Relaxed structures: Nb3CN2

One point defect at a time was put into Nb3CN2: C vacancy; Nb vacancy (site 3 of 3). The perfect cell has 48 atoms. Its lattice was held, and the atoms relaxed.

A neutral C vacancy in Nb3CN2 (P-6m2), 48-atom cell, relaxed in r2SCAN:
{"group": "P3m1", "cell": {"a": 5.972, "c": 17.195}, "sites": [["C", "1b", "1/3", "2/3", 0.6671], ["C", "3d", 0.333, 0.1665, 0.6671], ["C", "3d", 0.336, 0.168, 0.3329], ["N", "1b", "1/3", "2/3", 0.1651], ["N", "1b", "1/3", "2/3", 0.4989], ["N", "1b", "1/3", "2/3", 0.8356], ["N", "1b", "1/3", "2/3", 0.9999], ["N", "3d", 0.3332, 0.1666, 0], ["N", "3d", 0.3334, 0.1667, 0.8355], ["N", "3d", 0.3357, 0.1679, 0.1647], ["N", "3d", 0.3362, 0.1681, 0.4998], ["Nb", "1a", 0, 0, 0.0826], ["Nb", "1a", 0, 0, 0.2506], ["Nb", "1a", 0, 0, 0.416], ["Nb", "1a", 0, 0, 0.585], ["Nb", "1a", 0, 0, 0.7493], ["Nb", "1a", 0, 0, 0.9165], ["Nb", "3d", 0, 0.5, 0.9165], ["Nb", "3d", 0.0006, 0.5003, 0.0829], ["Nb", "3d", 0.001, 0.5005, 0.5844], ["Nb", "3d", 0.5, 0, 0.7493], ["Nb", "3d", 0.5023, 0.0047, 0.2492], ["Nb", "3d", 0.5028, 0.0057, 0.4176]]}

A neutral C vacancy in Nb3CN2 (P-6m2), 48-atom cell, relaxed in PBEsol:
{"group": "P3m1", "cell": {"a": 5.93, "c": 17.096}, "sites": [["C", "1b", "1/3", "2/3", 0.6672], ["C", "3d", 0.333, 0.1665, 0.6672], ["C", "3d", 0.3362, 0.1681, 0.3328], ["N", "1b", "1/3", "2/3", 0.1652], ["N", "1b", "1/3", "2/3", 0.499], ["N", "1b", "1/3", "2/3", 0.8356], ["N", "1b", "1/3", "2/3", 0], ["N", "3d", 0.3332, 0.1666, 0.0001], ["N", "3d", 0.3334, 0.1667, 0.8356], ["N", "3d", 0.3358, 0.1679, 0.1648], ["N", "3d", 0.3364, 0.1682, 0.4998], ["Nb", "1a", 0, 0, 0.0826], ["Nb", "1a", 0, 0, 0.2502], ["Nb", "1a", 0, 0, 0.4162], ["Nb", "1a", 0, 0, 0.5847], ["Nb", "1a", 0, 0, 0.7496], ["Nb", "1a", 0, 0, 0.9166], ["Nb", "3d", 0, 0.5, 0.9166], ["Nb", "3d", 0.0006, 0.5003, 0.0829], ["Nb", "3d", 0.001, 0.5005, 0.5842], ["Nb", "3d", 0.5, 0, 0.7496], ["Nb", "3d", 0.5019, 0.0039, 0.2491], ["Nb", "3d", 0.5023, 0.0047, 0.4176]]}

A neutral Nb vacancy (site 3 of 3) in Nb3CN2 (P-6m2), 48-atom cell, relaxed in r2SCAN:
{"group": "P3m1", "cell": {"a": 5.972, "c": 17.195}, "sites": [["C", "1b", "1/3", "2/3", 0.3354], ["C", "1b", "1/3", "2/3", 0.6685], ["C", "3d", 0.331, 0.1655, 0.6648], ["C", "3d", 0.3581, 0.179, 0.3307], ["N", "1b", "1/3", "2/3", 0.0004], ["N", "1b", "1/3", "2/3", 0.1631], ["N", "1b", "1/3", "2/3", 0.498], ["N", "1b", "1/3", "2/3", 0.835], ["N", "3d", 0.3318, 0.1659, 0.1665], ["N", "3d", 0.3325, 0.1662, 0.0006], ["N", "3d", 0.3326, 0.1663, 0.8351], ["N", "3d", 0.3559, 0.178, 0.5019], ["Nb", "1a", 0, 0, 0.0858], ["Nb", "1a", 0, 0, 0.2601], ["Nb", "1a", 0, 0, 0.5757], ["Nb", "1a", 0, 0, 0.7467], ["Nb", "1a", 0, 0, 0.9168], ["Nb", "3d", 0.0033, 0.5017, 0.5831], ["Nb", "3d", 0.0037, 0.5019, 0.2516], ["Nb", "3d", 0.5, 0, 0.084], ["Nb", "3d", 0.5001, 0.0001, 0.9167], ["Nb", "3d", 0.5004, 0.0009, 0.7484], ["Nb", "3d", 0.5078, 0.0157, 0.4163]]}

A neutral Nb vacancy (site 3 of 3) in Nb3CN2 (P-6m2), 48-atom cell, relaxed in PBEsol:
{"group": "P3m1", "cell": {"a": 5.93, "c": 17.096}, "sites": [["C", "1b", "1/3", "2/3", 0.335], ["C", "1b", "1/3", "2/3", 0.6686], ["C", "3d", 0.3308, 0.1654, 0.665], ["C", "3d", 0.3583, 0.1792, 0.3308], ["N", "1b", "1/3", "2/3", 0.0003], ["N", "1b", "1/3", "2/3", 0.163], ["N", "1b", "1/3", "2/3", 0.4982], ["N", "1b", "1/3", "2/3", 0.835], ["N", "3d", 0.3314, 0.1657, 0.1664], ["N", "3d", 0.3325, 0.1662, 0.0006], ["N", "3d", 0.3326, 0.1663, 0.8351], ["N", "3d", 0.3556, 0.1778, 0.5019], ["Nb", "1a", 0, 0, 0.0856], ["Nb", "1a", 0, 0, 0.2594], ["Nb", "1a", 0, 0, 0.5755], ["Nb", "1a", 0, 0, 0.7472], ["Nb", "1a", 0, 0, 0.9168], ["Nb", "3d", 0.0021, 0.501, 0.583], ["Nb", "3d", 0.003, 0.5015, 0.2512], ["Nb", "3d", 0.5, 0.0001, 0.0839], ["Nb", "3d", 0.5001, 0.0001, 0.9167], ["Nb", "3d", 0.5003, 0.0006, 0.7488], ["Nb", "3d", 0.507, 0.0139, 0.4164]]}
